Computed properties of Ca2Zn3CdSe4Te2 (P1)

Ca2Zn3CdSe4Te2 was derived from MgZn2Se2Te (Cm; itself made from ZnSe by substitution) by replacing 25% of the Zn by Cd in an ordered pattern, then replacing Mg by Ca.

Our DFT code relaxed the cell in r2SCAN, with our DFT code's soft PAW datasets, plane waves to 500 eV, Gaussian smearing of 0.02 eV. That geometry also served for the hybrid HSE06 (our DFT code). A copy was also relaxed with PBEsol (our DFT code).

Computing times, on virtual CPUs of a shared AMD EPYC server
Method | k-points | One run
r2SCAN (our DFT code) | 4×4×4 | 2.9 min on 1 CPU
PBEsol (our DFT code) | 4×4×4 | 2 min on 1 CPU
MS-B86bl (VASP) | 4×4×4 | not given
r2SCAN+D3(BJ) (our DFT code) | 4×4×4 | 93 s on 1 CPU
HSE06 (our DFT code) | 3×3×2 | 62 s on 2 CPUs
DD-RSH-CAM+SOC (our DFT code) | 3×3×2 | 9.8 min on 6 CPUs
One run is the wall time to compute the 12-atom cell from scratch, at fixed geometry with those k-points, plus any analysis of its bands, orbitals and charges, which differs between methods. One run of DD-RSH-CAM+SOC (our DFT code) leaves out the run for its permittivity.

An atom moved by 1.0 Å as the cell relaxed, so its bonds may not be those that it was built with. The cell's proportions changed by 29% as it relaxed. Spin-orbit coupling is left out of the properties listed below, though the crystal holds Te.

The crystal is triclinic (P1). Its primitive cell in extended XYZ format, in Å:
12
Lattice="6.9194 -2.4696 -0.0458 4.0024 1.1943 5.5602 -2.3953 -4.4878 6.4841" pbc="T T T"
Ca 5.072 -6.118 6.621
Ca 4.467 -2.087 6.116
Cd 7.186 -1.19 3.713
Zn 0.474 -2.742 4.105
Zn 3.554 -0.632 1.949
Zn 7.777 -3.417 7.927
Se 4.758 -0.24 3.998
Se 5.111 -4.363 4.384
Se 1.169 -0.926 2.449
Se 5.367 -3.59 8.443
Te 1.483 -3.101 6.585
Te 8.464 -1.478 6.195

Property | r2SCAN | HSE06 | PBEsol
Band gap (eV) | 1.80 | 2.16 | 1.38
Formation energy (eV/atom) | −1.100 | n/a | −0.901
Volume per atom (Å³) | 26.99 | n/a | 25.95
Mean static permittivity | 12.7 | n/a | 14.1
Bulk modulus (GPa) | n/a | n/a | 42

In r2SCAN the gap is direct; the valence edge is mainly Te p and Se p.

At 0 K, r2SCAN finds no imaginary vibration at the zone centre.